Relaxed structures: Ti3V3C4

In Ti3V3C4, every V atom was replaced by Ru, Hf, Ta or W. Each began in the structure of Ti3V3C4, and the atoms and the lattice relaxed within its symmetry.

Ti3V3C4 (P3m1), spin-polarized, unstable to distortion according to a learned potential, relaxed in r2SCAN (our DFT code):
{"group": "P3m1", "cell": {"a": 3.008, "c": 14.512}, "sites": [["C", "1a", 0, 0, 0.5873], ["C", "1a", 0, 0, 0.9102], ["C", "1c", "2/3", "1/3", 0.0778], ["C", "1c", "2/3", "1/3", 0.4208], ["Ti", "1a", 0, 0, 0.1526], ["Ti", "1a", 0, 0, 0.3467], ["Ti", "1c", "2/3", "1/3", 0.662], ["V", "1b", "1/3", "2/3", 0.5042], ["V", "1b", "1/3", "2/3", 0.995], ["V", "1c", "2/3", "1/3", 0.8435]]}

Ti3V3C4 (P3m1), spin-polarized, unstable to distortion according to a learned potential, relaxed in optPBE-vdW (VASP):
{"group": "P3m1", "cell": {"a": 3.023, "c": 14.57}, "sites": [["C", "1a", 0, 0, 0.5873], ["C", "1a", 0, 0, 0.9097], ["C", "1c", "2/3", "1/3", 0.078], ["C", "1c", "2/3", "1/3", 0.4206], ["Ti", "1a", 0, 0, 0.1536], ["Ti", "1a", 0, 0, 0.3457], ["Ti", "1c", "2/3", "1/3", 0.6627], ["V", "1b", "1/3", "2/3", 0.504], ["V", "1b", "1/3", "2/3", 0.9952], ["V", "1c", "2/3", "1/3", 0.8431]]}

Ti3V3C4 (P3m1), spin-polarized, unstable to distortion according to a learned potential, relaxed in HSE03 (our DFT code):
{"group": "P3m1", "cell": {"a": 2.994, "c": 14.458}, "sites": [["C", "1a", 0, 0, 0.587], ["C", "1a", 0, 0, 0.9109], ["C", "1c", "2/3", "1/3", 0.077], ["C", "1c", "2/3", "1/3", 0.4217], ["Ti", "1a", 0, 0, 0.1511], ["Ti", "1a", 0, 0, 0.3484], ["Ti", "1c", "2/3", "1/3", 0.6609], ["V", "1b", "1/3", "2/3", 0.5046], ["V", "1b", "1/3", "2/3", 0.9947], ["V", "1c", "2/3", "1/3", 0.8439]]}

Ti3Ru3C4 (P3m1), unstable to distortion according to a learned potential, relaxed in PBEsol (our DFT code):
{"group": "P3m1", "cell": {"a": 3.191, "c": 13.635}, "sites": [["C", "1a", 0, 0, 0.596], ["C", "1a", 0, 0, 0.8879], ["C", "1c", "2/3", "1/3", 0.07], ["C", "1c", "2/3", "1/3", 0.4308], ["Ru", "1b", "1/3", "2/3", 0.0061], ["Ru", "1b", "1/3", "2/3", 0.5004], ["Ru", "1c", "2/3", "1/3", 0.844], ["Ti", "1a", 0, 0, 0.1484], ["Ti", "1a", 0, 0, 0.3571], ["Ti", "1c", "2/3", "1/3", 0.6593]]}

Ti3Ru3C4 (P3m1), unstable to distortion according to a learned potential, relaxed in optPBE-vdW (VASP):
{"group": "P3m1", "cell": {"a": 3.233, "c": 13.845}, "sites": [["C", "1a", 0, 0, 0.5986], ["C", "1a", 0, 0, 0.8854], ["C", "1c", "2/3", "1/3", 0.0718], ["C", "1c", "2/3", "1/3", 0.43], ["Ru", "1b", "1/3", "2/3", 0.0078], ["Ru", "1b", "1/3", "2/3", 0.4981], ["Ru", "1c", "2/3", "1/3", 0.8435], ["Ti", "1a", 0, 0, 0.1495], ["Ti", "1a", 0, 0, 0.356], ["Ti", "1c", "2/3", "1/3", 0.6593]]}

Ti3Ru3C4 (P3m1), unstable to distortion according to a learned potential, relaxed in HSE06 (our DFT code):
{"group": "P3m1", "cell": {"a": 3.194, "c": 13.767}, "sites": [["C", "1a", 0, 0, 0.5997], ["C", "1a", 0, 0, 0.8849], ["C", "1c", "2/3", "1/3", 0.0691], ["C", "1c", "2/3", "1/3", 0.4322], ["Ru", "1b", "1/3", "2/3", 0.0063], ["Ru", "1b", "1/3", "2/3", 0.4991], ["Ru", "1c", "2/3", "1/3", 0.8437], ["Ti", "1a", 0, 0, 0.1449], ["Ti", "1a", 0, 0, 0.3602], ["Ti", "1c", "2/3", "1/3", 0.66]]}

Ti3Ru3C4 (P3m1), unstable to distortion according to a learned potential, relaxed in HSE03 (our DFT code):
{"group": "P3m1", "cell": {"a": 3.195, "c": 13.772}, "sites": [["C", "1a", 0, 0, 0.5994], ["C", "1a", 0, 0, 0.8849], ["C", "1c", "2/3", "1/3", 0.0692], ["C", "1c", "2/3", "1/3", 0.432], ["Ru", "1b", "1/3", "2/3", 0.0063], ["Ru", "1b", "1/3", "2/3", 0.4993], ["Ru", "1c", "2/3", "1/3", 0.8437], ["Ti", "1a", 0, 0, 0.1451], ["Ti", "1a", 0, 0, 0.3601], ["Ti", "1c", "2/3", "1/3", 0.6599]]}

Ti3Hf3C4 (P3m1), unstable to distortion according to a learned potential, relaxed in r2SCAN (our DFT code):
{"group": "P3m1", "cell": {"a": 3.188, "c": 15.77}, "sites": [["C", "1a", 0, 0, 0.587], ["C", "1a", 0, 0, 0.916], ["C", "1c", "2/3", "1/3", 0.095], ["C", "1c", "2/3", "1/3", 0.4067], ["Hf", "1b", "1/3", "2/3", 0.0045], ["Hf", "1b", "1/3", "2/3", 0.4971], ["Hf", "1c", "2/3", "1/3", 0.8405], ["Ti", "1a", 0, 0, 0.1592], ["Ti", "1a", 0, 0, 0.3425], ["Ti", "1c", "2/3", "1/3", 0.6515]]}

Ti3Hf3C4 (P3m1), unstable to distortion according to a learned potential, relaxed in PBEsol (our DFT code):
{"group": "P3m1", "cell": {"a": 3.167, "c": 15.637}, "sites": [["C", "1a", 0, 0, 0.5869], ["C", "1a", 0, 0, 0.9162], ["C", "1c", "2/3", "1/3", 0.0953], ["C", "1c", "2/3", "1/3", 0.4065], ["Hf", "1b", "1/3", "2/3", 0.0048], ["Hf", "1b", "1/3", "2/3", 0.4969], ["Hf", "1c", "2/3", "1/3", 0.8401], ["Ti", "1a", 0, 0, 0.1598], ["Ti", "1a", 0, 0, 0.3419], ["Ti", "1c", "2/3", "1/3", 0.6517]]}

Ti3Hf3C4 (P3m1), unstable to distortion according to a learned potential, relaxed in optPBE-vdW (VASP):
{"group": "P3m1", "cell": {"a": 3.206, "c": 15.796}, "sites": [["C", "1a", 0, 0, 0.5868], ["C", "1a", 0, 0, 0.9162], ["C", "1c", "2/3", "1/3", 0.0956], ["C", "1c", "2/3", "1/3", 0.4062], ["Hf", "1b", "1/3", "2/3", 0.0049], ["Hf", "1b", "1/3", "2/3", 0.4968], ["Hf", "1c", "2/3", "1/3", 0.8401], ["Ti", "1a", 0, 0, 0.1602], ["Ti", "1a", 0, 0, 0.3415], ["Ti", "1c", "2/3", "1/3", 0.6517]]}

Ti3Hf3C4 (P3m1), unstable to distortion according to a learned potential, relaxed in HSE06 (our DFT code):
{"group": "P3m1", "cell": {"a": 3.178, "c": 15.805}, "sites": [["C", "1a", 0, 0, 0.5873], ["C", "1a", 0, 0, 0.9163], ["C", "1c", "2/3", "1/3", 0.0956], ["C", "1c", "2/3", "1/3", 0.4064], ["Hf", "1b", "1/3", "2/3", 0.0043], ["Hf", "1b", "1/3", "2/3", 0.497], ["Hf", "1c", "2/3", "1/3", 0.841], ["Ti", "1a", 0, 0, 0.1584], ["Ti", "1a", 0, 0, 0.3432], ["Ti", "1c", "2/3", "1/3", 0.6506]]}

Ti3Hf3C4 (P3m1), unstable to distortion according to a learned potential, relaxed in HSE03 (our DFT code):
{"group": "P3m1", "cell": {"a": 3.181, "c": 15.813}, "sites": [["C", "1a", 0, 0, 0.5872], ["C", "1a", 0, 0, 0.9163], ["C", "1c", "2/3", "1/3", 0.0955], ["C", "1c", "2/3", "1/3", 0.4064], ["Hf", "1b", "1/3", "2/3", 0.0044], ["Hf", "1b", "1/3", "2/3", 0.497], ["Hf", "1c", "2/3", "1/3", 0.8411], ["Ti", "1a", 0, 0, 0.1583], ["Ti", "1a", 0, 0, 0.3433], ["Ti", "1c", "2/3", "1/3", 0.6505]]}

Ti3Ta3C4 (P3m1), unstable to distortion according to a learned potential, relaxed in r2SCAN (our DFT code):
{"group": "P3m1", "cell": {"a": 3.112, "c": 15.291}, "sites": [["C", "1a", 0, 0, 0.5875], ["C", "1a", 0, 0, 0.9138], ["C", "1c", "2/3", "1/3", 0.0889], ["C", "1c", "2/3", "1/3", 0.412], ["Ta", "1b", "1/3", "2/3", 0.0015], ["Ta", "1b", "1/3", "2/3", 0.4995], ["Ta", "1c", "2/3", "1/3", 0.8382], ["Ti", "1a", 0, 0, 0.1587], ["Ti", "1a", 0, 0, 0.3431], ["Ti", "1c", "2/3", "1/3", 0.6567]]}

Ti3Ta3C4 (P3m1), unstable to distortion according to a learned potential, relaxed in PBEsol (our DFT code):
{"group": "P3m1", "cell": {"a": 3.09, "c": 15.206}, "sites": [["C", "1a", 0, 0, 0.5869], ["C", "1a", 0, 0, 0.9146], ["C", "1c", "2/3", "1/3", 0.0896], ["C", "1c", "2/3", "1/3", 0.4114], ["Ta", "1b", "1/3", "2/3", 0.0022], ["Ta", "1b", "1/3", "2/3", 0.499], ["Ta", "1c", "2/3", "1/3", 0.8382], ["Ti", "1a", 0, 0, 0.1599], ["Ti", "1a", 0, 0, 0.3422], ["Ti", "1c", "2/3", "1/3", 0.6563]]}

Ti3Ta3C4 (P3m1), unstable to distortion according to a learned potential, relaxed in optPBE-vdW (VASP):
{"group": "P3m1", "cell": {"a": 3.131, "c": 15.351}, "sites": [["C", "1a", 0, 0, 0.587], ["C", "1a", 0, 0, 0.9145], ["C", "1c", "2/3", "1/3", 0.0899], ["C", "1c", "2/3", "1/3", 0.4111], ["Ta", "1b", "1/3", "2/3", 0.0022], ["Ta", "1b", "1/3", "2/3", 0.4989], ["Ta", "1c", "2/3", "1/3", 0.8378], ["Ti", "1a", 0, 0, 0.1603], ["Ti", "1a", 0, 0, 0.3416], ["Ti", "1c", "2/3", "1/3", 0.6566]]}

Ti3Ta3C4 (P3m1), unstable to distortion according to a learned potential, relaxed in HSE06 (our DFT code):
{"group": "P3m1", "cell": {"a": 3.099, "c": 15.298}, "sites": [["C", "1a", 0, 0, 0.5881], ["C", "1a", 0, 0, 0.9138], ["C", "1c", "2/3", "1/3", 0.0887], ["C", "1c", "2/3", "1/3", 0.4121], ["Ta", "1b", "1/3", "2/3", 0.0012], ["Ta", "1b", "1/3", "2/3", 0.4998], ["Ta", "1c", "2/3", "1/3", 0.8382], ["Ti", "1a", 0, 0, 0.1574], ["Ti", "1a", 0, 0, 0.3444], ["Ti", "1c", "2/3", "1/3", 0.6563]]}

Ti3W3C4 (P3m1), unstable to distortion according to a learned potential, relaxed in PBEsol (our DFT code):
{"group": "P3m1", "cell": {"a": 3.051, "c": 14.883}, "sites": [["C", "1a", 0, 0, 0.5877], ["C", "1a", 0, 0, 0.9112], ["C", "1c", "2/3", "1/3", 0.0849], ["C", "1c", "2/3", "1/3", 0.4143], ["Ti", "1a", 0, 0, 0.1598], ["Ti", "1a", 0, 0, 0.3435], ["Ti", "1c", "2/3", "1/3", 0.6592], ["W", "1b", "1/3", "2/3", 0.0003], ["W", "1b", "1/3", "2/3", 0.5012], ["W", "1c", "2/3", "1/3", 0.8379]]}

Ti3W3C4 (P3m1), unstable to distortion according to a learned potential, relaxed in optPBE-vdW (VASP):
{"group": "P3m1", "cell": {"a": 3.094, "c": 15.019}, "sites": [["C", "1a", 0, 0, 0.588], ["C", "1a", 0, 0, 0.9109], ["C", "1c", "2/3", "1/3", 0.0852], ["C", "1c", "2/3", "1/3", 0.414], ["Ti", "1a", 0, 0, 0.1602], ["Ti", "1a", 0, 0, 0.3432], ["Ti", "1c", "2/3", "1/3", 0.6594], ["W", "1b", "1/3", "2/3", 0.0005], ["W", "1b", "1/3", "2/3", 0.5011], ["W", "1c", "2/3", "1/3", 0.8376]]}

Ti3W3C4 (P3m1), unstable to distortion according to a learned potential, relaxed in HSE06 (our DFT code):
{"group": "P3m1", "cell": {"a": 3.053, "c": 14.976}, "sites": [["C", "1a", 0, 0, 0.589], ["C", "1a", 0, 0, 0.9111], ["C", "1c", "2/3", "1/3", 0.0841], ["C", "1c", "2/3", "1/3", 0.415], ["Ti", "1a", 0, 0, 0.157], ["Ti", "1a", 0, 0, 0.347], ["Ti", "1c", "2/3", "1/3", 0.6592], ["W", "1b", "1/3", "2/3", 0.5026], ["W", "1b", "1/3", "2/3", 0.9989], ["W", "1c", "2/3", "1/3", 0.836]]}

Ti3W3C4 (P3m1), unstable to distortion according to a learned potential, relaxed in HSE03 (our DFT code):
{"group": "P3m1", "cell": {"a": 3.055, "c": 14.978}, "sites": [["C", "1a", 0, 0, 0.5889], ["C", "1a", 0, 0, 0.911], ["C", "1c", "2/3", "1/3", 0.0841], ["C", "1c", "2/3", "1/3", 0.4151], ["Ti", "1a", 0, 0, 0.1571], ["Ti", "1a", 0, 0, 0.3469], ["Ti", "1c", "2/3", "1/3", 0.6592], ["W", "1b", "1/3", "2/3", 0.5025], ["W", "1b", "1/3", "2/3", 0.999], ["W", "1c", "2/3", "1/3", 0.8362]]}

Ti3Hf3C4 (P3m1), held on the lattice of Ti3V3C4, relaxed in r2SCAN (our DFT code):
{"group": "P3m1", "cell": {"a": 3.008, "c": 14.511}, "sites": [["C", "1a", 0, 0, 0.59], ["C", "1a", 0, 0, 0.9132], ["C", "1c", "2/3", "1/3", 0.1008], ["C", "1c", "2/3", "1/3", 0.4012], ["Hf", "1b", "1/3", "2/3", 0.0058], ["Hf", "1b", "1/3", "2/3", 0.4958], ["Hf", "1c", "2/3", "1/3", 0.8308], ["Ti", "1a", 0, 0, 0.1709], ["Ti", "1a", 0, 0, 0.331], ["Ti", "1c", "2/3", "1/3", 0.6604]]}

Ti3Hf3C4 (P3m1), held on the lattice of Ti3V3C4, relaxed in PBEsol (our DFT code):
{"group": "P3m1", "cell": {"a": 2.981, "c": 14.416}, "sites": [["C", "1a", 0, 0, 0.5899], ["C", "1a", 0, 0, 0.9133], ["C", "1c", "2/3", "1/3", 0.1016], ["C", "1c", "2/3", "1/3", 0.4006], ["Hf", "1b", "1/3", "2/3", 0.0063], ["Hf", "1b", "1/3", "2/3", 0.4954], ["Hf", "1c", "2/3", "1/3", 0.8301], ["Ti", "1a", 0, 0, 0.1722], ["Ti", "1a", 0, 0, 0.3298], ["Ti", "1c", "2/3", "1/3", 0.6608]]}

Ti3Hf3C4 (P3m1), held on the lattice of Ti3V3C4, relaxed in optPBE-vdW (VASP):
{"group": "P3m1", "cell": {"a": 3.023, "c": 14.571}, "sites": [["C", "1a", 0, 0, 0.5898], ["C", "1a", 0, 0, 0.9135], ["C", "1c", "2/3", "1/3", 0.1014], ["C", "1c", "2/3", "1/3", 0.4008], ["Hf", "1b", "1/3", "2/3", 0.0062], ["Hf", "1b", "1/3", "2/3", 0.4955], ["Hf", "1c", "2/3", "1/3", 0.8305], ["Ti", "1a", 0, 0, 0.1715], ["Ti", "1a", 0, 0, 0.3305], ["Ti", "1c", "2/3", "1/3", 0.6603]]}

Ti3Hf3C4 (P3m1), held on the lattice of Ti3V3C4, relaxed in HSE06 (our DFT code):
{"group": "P3m1", "cell": {"a": 2.994, "c": 14.441}, "sites": [["C", "1a", 0, 0, 0.5904], ["C", "1a", 0, 0, 0.9132], ["C", "1c", "2/3", "1/3", 0.1014], ["C", "1c", "2/3", "1/3", 0.4007], ["Hf", "1b", "1/3", "2/3", 0.0058], ["Hf", "1b", "1/3", "2/3", 0.4958], ["Hf", "1c", "2/3", "1/3", 0.8309], ["Ti", "1a", 0, 0, 0.1705], ["Ti", "1a", 0, 0, 0.3315], ["Ti", "1c", "2/3", "1/3", 0.6599]]}

Ti3Hf3C4 (P3m1), held on the lattice of Ti3V3C4, relaxed in HSE03 (our DFT code):
{"group": "P3m1", "cell": {"a": 2.994, "c": 14.458}, "sites": [["C", "1a", 0, 0, 0.5904], ["C", "1a", 0, 0, 0.9132], ["C", "1c", "2/3", "1/3", 0.1014], ["C", "1c", "2/3", "1/3", 0.4007], ["Hf", "1b", "1/3", "2/3", 0.0058], ["Hf", "1b", "1/3", "2/3", 0.4958], ["Hf", "1c", "2/3", "1/3", 0.8308], ["Ti", "1a", 0, 0, 0.1706], ["Ti", "1a", 0, 0, 0.3314], ["Ti", "1c", "2/3", "1/3", 0.6599]]}
